Relaxed structures: Pb4SnSe5

In Pb4SnSe5, one Sn atom in 4 was replaced by Al or Sb. All runs used one cell of 40 atoms, in which the atoms and the lattice relaxed.

Pb4SnSe5 (R-3m), relaxed in r2SCAN+SOC (our DFT code):
{"group": "R-3m", "cell": {"a": 4.334, "c": 53.155}, "sites": [["Pb", "6c", 0, 0, 0.101], ["Pb", "6c", 0, 0, 0.2997], ["Se", "3a", 0, 0, 0], ["Se", "6c", 0, 0, 0.1982], ["Se", "6c", 0, 0, 0.4008], ["Sn", "3b", 0, 0, 0.5]]}

Al substituting for Sn in Pb4SnSe5 (R-3m), 1 in 4, relaxed in r2SCAN (our DFT code):
{"group": "R-3m", "cell": {"a": 8.666, "c": 53.004}, "sites": [["Al", "3b", 0, 0, 0.5], ["Pb", "6c", 0, 0, 0.0991], ["Pb", "6c", 0, 0, 0.3003], ["Pb", "18h", 0.0007, 0.5003, 0.7007], ["Pb", "18h", 0.0051, 0.5025, 0.1024], ["Se", "3a", 0, 0, 0], ["Se", "6c", 0, 0, 0.1981], ["Se", "6c", 0, 0, 0.4008], ["Se", "9e", 0, 0.5, 0], ["Se", "18h", 0.0078, 0.5039, 0.598], ["Se", "18h", 0.0387, 0.5193, 0.1947], ["Sn", "9d", 0, 0.5, 0.5]]}

Al substituting for Sn in Pb4SnSe5 (R-3m), 1 in 4, relaxed in PBEsol (our DFT code):
{"group": "R-3m", "cell": {"a": 8.56, "c": 52.237}, "sites": [["Al", "3a", 0, 0, 0], ["Pb", "6c", 0, 0, 0.2003], ["Pb", "6c", 0, 0, 0.3992], ["Pb", "18h", 0.0007, 0.5004, 0.2006], ["Pb", "18h", 0.0038, 0.5019, 0.6021], ["Se", "3b", 0, 0, 0.5], ["Se", "6c", 0, 0, 0.0993], ["Se", "6c", 0, 0, 0.3018], ["Se", "9d", 0, 0.5, 0.5], ["Se", "18h", 0.0068, 0.5034, 0.0979], ["Se", "18h", 0.0342, 0.5171, 0.6949], ["Sn", "9e", 0, 0.5, 0]]}

Al substituting for Sn in Pb4SnSe5 (R-3m), 1 in 4, relaxed in HSE06 (our DFT code):
{"group": "R-3m", "cell": {"a": 8.655, "c": 52.952}, "sites": [["Al", "3b", 0, 0, 0.5], ["Pb", "6c", 0, 0, 0.0992], ["Pb", "6c", 0, 0, 0.3], ["Pb", "18h", 0.0006, 0.5003, 0.7006], ["Pb", "18h", 0.0055, 0.5028, 0.1023], ["Se", "3a", 0, 0, 0], ["Se", "6c", 0, 0, 0.1982], ["Se", "6c", 0, 0, 0.4008], ["Se", "9e", 0, 0.5, 0], ["Se", "18h", 0.0085, 0.5042, 0.598], ["Se", "18h", 0.0393, 0.5196, 0.1946], ["Sn", "9d", 0, 0.5, 0.5]]}

Al substituting for Sn in Pb4SnSe5 (R-3m), 1 in 4, relaxed in LDA (CP2K):
{"group": "R-3m", "cell": {"a": 8.431, "c": 51.581}, "sites": [["Al", "3b", 0, 0, 0.5], ["Pb", "6c", 0, 0, 0.1005], ["Pb", "6c", 0, 0, 0.2999], ["Pb", "18h", 0.0008, 0.5004, 0.7005], ["Pb", "18h", 0.0036, 0.5018, 0.1016], ["Se", "3a", 0, 0, 0], ["Se", "6c", 0, 0, 0.1987], ["Se", "6c", 0, 0, 0.4004], ["Se", "9e", 0, 0.5, 0], ["Se", "18h", 0.0063, 0.5032, 0.5982], ["Se", "18h", 0.032, 0.516, 0.1955], ["Sn", "9d", 0, 0.5, 0.5]]}

Sb substituting for Sn in Pb4SnSe5 (R-3m), 1 in 4, relaxed in r2SCAN (our DFT code) (doubtful):
{"group": "R-3m", "cell": {"a": 8.7, "c": 53.101}, "sites": [["Pb", "6c", 0, 0, 0.1], ["Pb", "6c", 0, 0, 0.3], ["Pb", "18h", 0.0001, 0.5001, 0.2997], ["Pb", "18h", 0.0002, 0.5001, 0.1011], ["Sb", "3b", 0, 0, 0.5], ["Se", "3a", 0, 0, 0], ["Se", "6c", 0, 0, 0.1984], ["Se", "6c", 0, 0, 0.4007], ["Se", "9e", 0, 0.5, 0], ["Se", "18h", 0.0028, 0.5014, 0.5988], ["Se", "18h", 0.0088, 0.5044, 0.1974], ["Sn", "9d", 0, 0.5, 0.5]]}

Sb substituting for Sn in Pb4SnSe5 (R-3m), 1 in 4, relaxed in PBEsol (our DFT code):
{"group": "R-3m", "cell": {"a": 8.592, "c": 52.47}, "sites": [["Pb", "6c", 0, 0, 0.1004], ["Pb", "6c", 0, 0, 0.2998], ["Pb", "18h", 0.0002, 0.5001, 0.899], ["Pb", "18h", 0.0002, 0.5001, 0.2997], ["Sb", "3b", 0, 0, 0.5], ["Se", "3a", 0, 0, 0], ["Se", "6c", 0, 0, 0.1984], ["Se", "6c", 0, 0, 0.4007], ["Se", "9e", 0, 0.5, 0], ["Se", "18h", 0.0024, 0.5012, 0.5988], ["Se", "18h", 0.0077, 0.5038, 0.1975], ["Sn", "9d", 0, 0.5, 0.5]]}

Sb substituting for Sn in Pb4SnSe5 (R-3m), 1 in 4, relaxed in r2SCAN+SOC (our DFT code):
{"group": "R-3m", "cell": {"a": 8.68, "c": 53.116}, "sites": [["Pb", "6c", 0, 0, 0.1998], ["Pb", "6c", 0, 0, 0.4005], ["Pb", "18h", 0.0002, 0.5001, 0.7997], ["Pb", "18h", 0.0002, 0.5001, 0.601], ["Sb", "3a", 0, 0, 0], ["Se", "3b", 0, 0, 0.5], ["Se", "6c", 0, 0, 0.0993], ["Se", "6c", 0, 0, 0.3018], ["Se", "9d", 0, 0.5, 0.5], ["Se", "18h", 0.003, 0.5015, 0.0988], ["Se", "18h", 0.0089, 0.5044, 0.6974], ["Sn", "9e", 0, 0.5, 0]]}

Sb substituting for Sn in Pb4SnSe5 (R-3m), 1 in 4, relaxed in HSE06 (our DFT code):
{"group": "R-3m", "cell": {"a": 8.703, "c": 52.874}, "sites": [["Pb", "6c", 0, 0, 0.2001], ["Pb", "6c", 0, 0, 0.4], ["Pb", "18h", 0.0001, 0.5001, 0.7996], ["Pb", "18h", 0.0003, 0.5002, 0.6012], ["Sb", "3a", 0, 0, 0], ["Se", "3b", 0, 0, 0.5], ["Se", "6c", 0, 0, 0.0994], ["Se", "6c", 0, 0, 0.3015], ["Se", "9d", 0, 0.5, 0.5], ["Se", "18h", 0.0031, 0.5016, 0.0988], ["Se", "18h", 0.01, 0.505, 0.6973], ["Sn", "9e", 0, 0.5, 0]]}

Sb substituting for Sn in Pb4SnSe5 (R-3m), 1 in 4, relaxed in LDA (CP2K):
{"group": "R-3m", "cell": {"a": 8.471, "c": 51.729}, "sites": [["Pb", "6c", 0, 0, 0.1999], ["Pb", "6c", 0, 0, 0.4002], ["Pb", "18h", 0.0002, 0.5001, 0.7998], ["Pb", "18h", 0.0002, 0.5001, 0.3994], ["Sb", "3a", 0, 0, 0], ["Se", "3b", 0, 0, 0.5], ["Se", "6c", 0, 0, 0.0996], ["Se", "6c", 0, 0, 0.3012], ["Se", "9d", 0, 0.5, 0.5], ["Se", "18h", 0.0017, 0.5009, 0.0991], ["Se", "18h", 0.0055, 0.5027, 0.6981], ["Sn", "9e", 0, 0.5, 0]]}
